Relaxed structures: LaY2Co2B2O3

In LaY2Co2B2O3, every Y atom was replaced by Er or Lu. Each began in the structure of LaY2Co2B2O3, and the atoms and the lattice relaxed within its symmetry.

LaY2Co2B2O3 (I4/mmm), relaxed in SOGGA (VASP):
{"group": "I4/mmm", "cell": {"a": 3.498, "c": 19.888}, "sites": [["B", "4e", 0, 0, 0.199], ["Co", "4d", 0, 0.5, 0.25], ["La", "2a", 0, 0, 0], ["O", "2b", 0, 0, 0.5], ["O", "4e", 0, 0, 0.1196], ["Y", "4e", 0, 0, 0.3626]]}

LaLu2Co2B2O3 (I4/mmm), unstable to distortion according to a learned potential, relaxed in PBEsol (VASP):
{"group": "I4/mmm", "cell": {"a": 3.482, "c": 19.97}, "sites": [["B", "4e", 0, 0, 0.1983], ["Co", "4d", 0, 0.5, 0.25], ["La", "2a", 0, 0, 0], ["Lu", "4e", 0, 0, 0.3582], ["O", "2b", 0, 0, 0.5], ["O", "4e", 0, 0, 0.1187]]}

LaLu2Co2B2O3 (I4/mmm), unstable to distortion according to a learned potential, relaxed in SOGGA (VASP):
{"group": "I4/mmm", "cell": {"a": 3.473, "c": 19.917}, "sites": [["B", "4e", 0, 0, 0.1983], ["Co", "4d", 0, 0.5, 0.25], ["La", "2a", 0, 0, 0], ["Lu", "4e", 0, 0, 0.3584], ["O", "2b", 0, 0, 0.5], ["O", "4e", 0, 0, 0.1186]]}

LaLu2Co2B2O3 (I4/mmm), held on the lattice of LaY2Co2B2O3, relaxed in r2SCAN (VASP):
{"group": "I4/mmm", "cell": {"a": 3.524, "c": 20.282}, "sites": [["B", "4e", 0, 0, 0.199], ["Co", "4d", 0, 0.5, 0.25], ["La", "2a", 0, 0, 0], ["Lu", "4e", 0, 0, 0.3557], ["O", "2b", 0, 0, 0.5], ["O", "4e", 0, 0, 0.1179]]}

LaLu2Co2B2O3 (I4/mmm), held on the lattice of LaY2Co2B2O3, relaxed in PBEsol (VASP):
{"group": "I4/mmm", "cell": {"a": 3.507, "c": 19.935}, "sites": [["B", "4e", 0, 0, 0.1983], ["Co", "4d", 0, 0.5, 0.25], ["La", "2a", 0, 0, 0], ["Lu", "4e", 0, 0, 0.3579], ["O", "2b", 0, 0, 0.5], ["O", "4e", 0, 0, 0.1188]]}

LaLu2Co2B2O3 (I4/mmm), held on the lattice of LaY2Co2B2O3, relaxed in SOGGA (VASP):
{"group": "I4/mmm", "cell": {"a": 3.498, "c": 19.89}, "sites": [["B", "4e", 0, 0, 0.1983], ["Co", "4d", 0, 0.5, 0.25], ["La", "2a", 0, 0, 0], ["Lu", "4e", 0, 0, 0.3581], ["O", "2b", 0, 0, 0.5], ["O", "4e", 0, 0, 0.1186]]}
